Monoclinic Hf2Zr3C5 from first principles

The starting structure is that of ZrC (Fm-3m), with 2/5 of the Zr replaced by Hf in one ordered arrangement.

The geometry is from r2SCAN (our DFT code, 500 eV cutoff) under symmetry constraints. Values from PBEsol (our DFT code) and the machine-learned potential SevenNet-0 follow a separate relaxation.

Computing times, on virtual CPUs of a shared Intel Xeon server
Method | k-points | One run
r2SCAN (our DFT code) | 10×10×10 | 2 min on 4 CPUs
r2SCAN (VASP) | 10×10×10 | not given
PBEsol (our DFT code) | 10×10×10 | 2.9 min on 2 CPUs
r2SCAN+SOC (our DFT code) | 10×10×10 | 4.7 min on 6 CPUs
HSE06 (our DFT code) | 10×10×10 | 2.6 min on 16 CPUs
HISS (our DFT code) | 10×10×10 | 2.8 min on 16 CPUs
SevenNet-0 | n/a | under 1 s on 1 CPU
One run is the wall time to compute the 10-atom cell from scratch, at fixed geometry with those k-points, plus any analysis of its bands, orbitals and charges, which differs between methods.

The formation energy's elemental references include diamond-cubic C. The density of states is a broadened average over interpolated bands, and can be 20% or more from the value at the Fermi level itself.

Formation energy (eV/atom): r2SCAN gives −1.093, PBEsol gives −0.962, SevenNet-0 gives −0.916
Volume per atom (Å³): r2SCAN gives 12.84, PBEsol gives 12.52, SevenNet-0 gives 12.93
Bulk modulus (GPa): PBEsol gives 242, SevenNet-0 gives 246
Density of states at E_F (states/eV per atom): r2SCAN gives 0.13, PBEsol gives 0.15

It has no band gap in r2SCAN, and the states at the Fermi level are mainly C p and Zr d. It has none in HSE06 or HISS either.

At 0 K, PBEsol finds no imaginary vibration at the zone centre.

The crystal is monoclinic (C2/m). Its primitive cell in JSON:
{"lattice_angstrom": [[0.0, -3.3121, 0.0], [-5.4912, 1.6561, 0.0004], [-1.497, 1.6561, -7.0589]], "species": ["C", "C", "C", "C", "C", "Zr", "Zr", "Zr", "Hf", "Hf"], "fractional": [[0.401, 0.2, 0.602], [0.1998, 0.5965, 0.8031], [0.0, 0.0, 0.0], [0.8002, 0.4035, 0.1969], [0.599, 0.8, 0.398], [0.2002, 0.1012, 0.2991], [0.0, 0.5, 0.5], [0.7998, 0.8988, 0.7009], [0.6, 0.2993, 0.9007], [0.4, 0.7007, 0.0993]]}